Relaxed structures: Ag4Zn5Al

In Ag4Zn5Al, every Zn atom was replaced by Mg, Ga, Cd or Hg. Each began in the structure of Ag4Zn5Al, and the atoms and the lattice relaxed within its symmetry.

Ag4Zn5Al (P4/mmm), relaxed in PBEsol (VASP):
{"group": "P4/mmm", "cell": {"a": 2.873, "c": 18.464}, "sites": [["Ag", "2g", 0, 0, 0.0991], ["Ag", "2g", 0, 0, 0.2979], ["Al", "1b", 0, 0, 0.5], ["Zn", "1c", 0.5, 0.5, 0], ["Zn", "2h", 0.5, 0.5, 0.1984], ["Zn", "2h", 0.5, 0.5, 0.4004]]}

Ag4Mg5Al (P4/mmm), relaxed in PBEsol (VASP):
{"group": "P4/mmm", "cell": {"a": 3.229, "c": 17.25}, "sites": [["Ag", "2g", 0, 0, 0.0975], ["Ag", "2g", 0, 0, 0.2933], ["Al", "1b", 0, 0, 0.5], ["Mg", "1c", 0.5, 0.5, 0], ["Mg", "2h", 0.5, 0.5, 0.195], ["Mg", "2h", 0.5, 0.5, 0.3899]]}

Ag4Ga5Al (P4/mmm), unstable to distortion according to a learned potential, relaxed in PBEsol (VASP):
{"group": "P4/mmm", "cell": {"a": 2.853, "c": 20.417}, "sites": [["Ag", "2g", 0, 0, 0.101], ["Ag", "2g", 0, 0, 0.3019], ["Al", "1b", 0, 0, 0.5], ["Ga", "1c", 0.5, 0.5, 0], ["Ga", "2h", 0.5, 0.5, 0.2012], ["Ga", "2h", 0.5, 0.5, 0.4002]]}

Ag4Cd5Al (P4/mmm), relaxed in PBEsol (VASP):
{"group": "P4/mmm", "cell": {"a": 3.046, "c": 19.795}, "sites": [["Ag", "2g", 0, 0, 0.0981], ["Ag", "2g", 0, 0, 0.2954], ["Al", "1b", 0, 0, 0.5], ["Cd", "1c", 0.5, 0.5, 0], ["Cd", "2h", 0.5, 0.5, 0.1966], ["Cd", "2h", 0.5, 0.5, 0.3962]]}

Ag4Hg5Al (P4/mmm), relaxed in PBEsol (VASP):
{"group": "P4/mmm", "cell": {"a": 3.102, "c": 19.752}, "sites": [["Ag", "2g", 0, 0, 0.0993], ["Ag", "2g", 0, 0, 0.2981], ["Al", "1b", 0, 0, 0.5], ["Hg", "1c", 0.5, 0.5, 0], ["Hg", "2h", 0.5, 0.5, 0.1989], ["Hg", "2h", 0.5, 0.5, 0.4002]]}

Ag4Hg5Al (P4/mmm), held on the lattice of Ag4Zn5Al, relaxed in r2SCAN (VASP):
{"group": "P4/mmm", "cell": {"a": 2.888, "c": 18.631}, "sites": [["Ag", "2g", 0, 0, 0.1007], ["Ag", "2g", 0, 0, 0.3022], ["Al", "1b", 0, 0, 0.5], ["Hg", "1c", 0.5, 0.5, 0], ["Hg", "2h", 0.5, 0.5, 0.2016], ["Hg", "2h", 0.5, 0.5, 0.4048]]}

Ag4Hg5Al (P4/mmm), held on the lattice of Ag4Zn5Al, relaxed in PBEsol (VASP):
{"group": "P4/mmm", "cell": {"a": 2.873, "c": 18.464}, "sites": [["Ag", "2g", 0, 0, 0.1004], ["Ag", "2g", 0, 0, 0.3014], ["Al", "1b", 0, 0, 0.5], ["Hg", "1c", 0.5, 0.5, 0], ["Hg", "2h", 0.5, 0.5, 0.201], ["Hg", "2h", 0.5, 0.5, 0.4039]]}
